BaMgHfZrO6 (I-4)

BaMgHfZrO6 was modelled from SrCaZr2O6 (I-42m; itself made from SrRuO3 by substitution) by replacing Sr by Ba, then replacing 50% of the Zr by Hf in an ordered pattern, then replacing Ca by Mg.

How was it computed?
The geometry is from r2SCAN (VASP, 520 eV cutoff) under symmetry constraints. Single-point runs followed with the hybrid HSE06 (VASP). Values from PBEsol (GPAW) follow a separate relaxation.

Computing times, on virtual CPUs of a shared Intel Xeon server
Method | k-points | One run
r2SCAN (VASP) | 6×6×6 | not given
PBEsol (GPAW) | 6×6×6 | 2.8 min on 4 CPUs
mBJ (VASP) | 6×6×6 | not given
HSE06 (VASP) | 4×4×4 | not given
One run is the wall time to compute the 10-atom cell from scratch, at fixed geometry with those k-points, plus any analysis of its bands, orbitals and charges, which differs between methods.

A machine-learned potential finds that this structure, once disturbed, distorts and gains at least 38 meV per atom.

Where are the atoms?
The crystal is tetragonal (I-4). Its primitive cell in extended XYZ format, in Å:
10
Lattice="-2.8255 -4.1206 -2.8255 2.8255 -4.1206 2.8255 -2.8255 4.1206 2.8255" pbc="T T T"
O -1.811 2.392 1.832
O 0.993 -6.512 1.014
O -3.819 -2.392 1.811
O -1.014 -1.729 0.993
O -2.826 -4.112 0
O -2.826 -0.009 0
Mg 0 0 0
Ba 0 -4.121 0
Hf -2.826 -2.06 0
Zr 0 -2.06 2.826

Mg has 4 O at 2.24 Å.

What is known of its stability?
At 0 K, the machine-learned potential MACE-MPA-0 finds it unstable, with imaginary vibration at the zone centre (down to 140i cm⁻¹).

What does the calculation predict?
Property | r2SCAN | HSE06 | PBEsol
Band gap (eV) | 4.46 | 5.40 | 3.84
Formation energy (eV/atom) | −3.410 | n/a | −3.134
Volume per atom (Å³) | 13.16 | n/a | 13.08
Harmonic-mean electron mass (m_e) | 1.129 | n/a | n/a
Harmonic-mean hole mass (m_e) | 1.30 | n/a | n/a

In r2SCAN the gap is indirect; the valence edge is mainly O p; the conduction edge is mainly Zr d and Hf d.